Relaxed structures: Rb3K3Cd6AsP5

In Rb3K3Cd6AsP5, every K atom was replaced by Na or Cs. Each began in the structure of Rb3K3Cd6AsP5, and the atoms and the lattice relaxed within its symmetry.

Rb3Na3Cd6AsP5 (P31m), relaxed in PBEsol (VASP):
{"group": "P31m", "cell": {"a": 7.614, "c": 9.131}, "sites": [["As", "1a", 0, 0, 0.2693], ["Cd", "1a", 0, 0, 0.7047], ["Cd", "2b", "1/3", "2/3", 0.6975], ["Cd", "3c", 0, 0.6592, 0.3029], ["Na", "3c", 0, 0.3284, 0.5011], ["P", "2b", "1/3", "2/3", 0.2821], ["P", "3c", 0, 0.6666, 0.719], ["Rb", "3c", 0, 0.3369, 0.9992]]}

Rb3Na3Cd6AsP5 (P31m), relaxed in r2SCAN (VASP):
{"group": "P31m", "cell": {"a": 7.668, "c": 9.213}, "sites": [["As", "1a", 0, 0, 0.2747], ["Cd", "1a", 0, 0, 0.7026], ["Cd", "2b", "1/3", "2/3", 0.6973], ["Cd", "3c", 0, 0.6593, 0.3031], ["Na", "3c", 0, 0.3292, 0.5013], ["P", "2b", "1/3", "2/3", 0.284], ["P", "3c", 0, 0.6666, 0.7165], ["Rb", "3c", 0, 0.3361, 0.9991]]}

Rb3Cs3Cd6AsP5 (P31m), relaxed in PBEsol (VASP):
{"group": "P31m", "cell": {"a": 7.639, "c": 10.972}, "sites": [["As", "1a", 0, 0, 0.2436], ["Cd", "1a", 0, 0, 0.7596], ["Cd", "2b", "1/3", "2/3", 0.7598], ["Cd", "3c", 0, 0.6583, 0.2401], ["Cs", "3c", 0, 0.334, 0.5011], ["P", "2b", "1/3", "2/3", 0.241], ["P", "3c", 0, 0.6667, 0.7582], ["Rb", "3c", 0, 0.333, 0.9989]]}

Rb3Cs3Cd6AsP5 (P31m), relaxed in r2SCAN (VASP):
{"group": "P31m", "cell": {"a": 7.707, "c": 11.133}, "sites": [["As", "1a", 0, 0, 0.2416], ["Cd", "1a", 0, 0, 0.7607], ["Cd", "2b", "1/3", "2/3", 0.7608], ["Cd", "3c", 0, 0.6586, 0.2392], ["Cs", "3c", 0, 0.3341, 0.501], ["P", "2b", "1/3", "2/3", 0.2397], ["P", "3c", 0, 0.6667, 0.7597], ["Rb", "3c", 0, 0.3331, 0.999]]}
